Crystal record: Zr4CoIr3Sb4 (P-43m)

Zr4CoIr3Sb4 was derived from TiCoSb (F-43m) by replacing 75% of the Co by Ir in an ordered pattern, then replacing Ti by Zr.

Method
VASP relaxed the cell in PBEsol, with PBE PAW potentials (Co, Zr_sv, Sb, Ir), a 450 eV cutoff, Gaussian smearing of 0.02 eV. A copy was also relaxed with the machine-learned potential MACE-MPA-0 and LAK (VASP).

Computing times, on virtual CPUs of a shared Intel Xeon server
Method | k-points | One run
PBEsol (VASP) | 4×4×4 | 83 s on 1 CPU
LAK (VASP) | 4×4×4 | 6 min on 2 CPUs
MACE-MPA-0 | n/a | under 1 s on 1 CPU
One run is the wall time to compute the 12-atom cell from scratch, at fixed geometry with those k-points, plus any analysis of its bands, orbitals and charges, which differs between methods.

The properties listed below are for a state with no moment on Co. Spin-orbit coupling is left out of the properties listed below, though the crystal holds Ir.

Structure
Cubic, P-43m (No. 215), with a = 6.231 Å
Zr 4e (0.245, 0.245, 0.245)
Ir 3c (0, 1/2, 1/2)
Co 1a (0, 0, 0)
Sb 4e (0.245, 0.245, 0.755)

Properties
Property | PBEsol | MACE-MPA-0 | LAK
Band gap (eV) | 1.25 | n/a | 1.48
Formation energy (eV/atom) | −0.924 | −0.864 | n/a
Volume per atom (Å³) | 20.16 | 20.59 | 21.16
Bulk modulus (GPa) | 160 | 162 | n/a
Harmonic-mean electron mass (m_e) | 2.022 | n/a | n/a
Shear modulus (GPa) | 77 | 67 | n/a
Debye temperature from elasticity (K) | 335 | 316 | n/a
Highest TO phonon at Γ (cm⁻¹) | 245 | 221 | n/a

In PBEsol the gap is nearly direct; the valence edge is mainly Co d; the conduction edge is mainly Co d, Ir d and Zr d.

Stability
At 0 K, PBEsol finds no imaginary vibration at the zone centre.